Relaxed structures: HgGaSSe

In HgGaSSe, every Hg atom was replaced by Li or Ag. Each began in the structure of HgGaSSe, and the atoms and the lattice relaxed within its symmetry.

HgGaSSe (R3m), relaxed in r2SCAN+D3(BJ):
{"group": "R3m", "cell": {"a": 3.728, "c": 47.372}, "sites": [["Ga", "3a", 0, 0, 0.4446], ["Ga", "3a", 0, 0, 0.942], ["Hg", "3a", 0, 0, 0.4975], ["Hg", "3a", 0, 0, 0.9948], ["S", "3a", 0, 0, 0.0901], ["S", "3a", 0, 0, 0.1928], ["Se", "3a", 0, 0, 0.5843], ["Se", "3a", 0, 0, 0.6962]]}

HgGaSSe (R3m), relaxed in rVV10:
{"group": "R3m", "cell": {"a": 3.821, "c": 47.586}, "sites": [["Ga", "3a", 0, 0, 0.4439], ["Ga", "3a", 0, 0, 0.9417], ["Hg", "3a", 0, 0, 0.4979], ["Hg", "3a", 0, 0, 0.9955], ["S", "3a", 0, 0, 0.0889], ["S", "3a", 0, 0, 0.1935], ["Se", "3a", 0, 0, 0.5835], ["Se", "3a", 0, 0, 0.6975]]}

HgGaSSe (R3m), relaxed in HSE06+D3(BJ):
{"group": "R3m", "cell": {"a": 3.704, "c": 46.079}, "sites": [["Ga", "3a", 0, 0, 0.4441], ["Ga", "3a", 0, 0, 0.9413], ["Hg", "3a", 0, 0, 0.4985], ["Hg", "3a", 0, 0, 0.9955], ["S", "3a", 0, 0, 0.089], ["S", "3a", 0, 0, 0.194], ["Se", "3a", 0, 0, 0.5828], ["Se", "3a", 0, 0, 0.6971]]}

LiGaSSe (R3m), unstable to distortion according to a learned potential, relaxed in rVV10:
{"group": "R3m", "cell": {"a": 3.677, "c": 41.778}, "sites": [["Ga", "3a", 0, 0, 0.0484], ["Ga", "3a", 0, 0, 0.5488], ["Li", "3a", 0, 0, 0.4787], ["Li", "3a", 0, 0, 0.9716], ["S", "3a", 0, 0, 0.8404], ["S", "3a", 0, 0, 0.9144], ["Se", "3a", 0, 0, 0.3384], ["Se", "3a", 0, 0, 0.4171]]}

LiGaSSe (R3m), unstable to distortion according to a learned potential, relaxed in HSE06+D3(BJ):
{"group": "R3m", "cell": {"a": 3.55, "c": 40.575}, "sites": [["Ga", "3a", 0, 0, 0.0478], ["Ga", "3a", 0, 0, 0.5485], ["Li", "3a", 0, 0, 0.4777], ["Li", "3a", 0, 0, 0.9722], ["S", "3a", 0, 0, 0.8412], ["S", "3a", 0, 0, 0.9145], ["Se", "3a", 0, 0, 0.3389], ["Se", "3a", 0, 0, 0.4169]]}

AgGaSSe (R3m), unstable to distortion according to a learned potential, relaxed in r2SCAN+D3(BJ):
{"group": "R3m", "cell": {"a": 3.95, "c": 41.91}, "sites": [["Ag", "3a", 0, 0, 0.002], ["Ag", "3a", 0, 0, 0.506], ["Ga", "3a", 0, 0, 0.4453], ["Ga", "3a", 0, 0, 0.9421], ["S", "3a", 0, 0, 0.0917], ["S", "3a", 0, 0, 0.1797], ["Se", "3a", 0, 0, 0.583], ["Se", "3a", 0, 0, 0.6925]]}
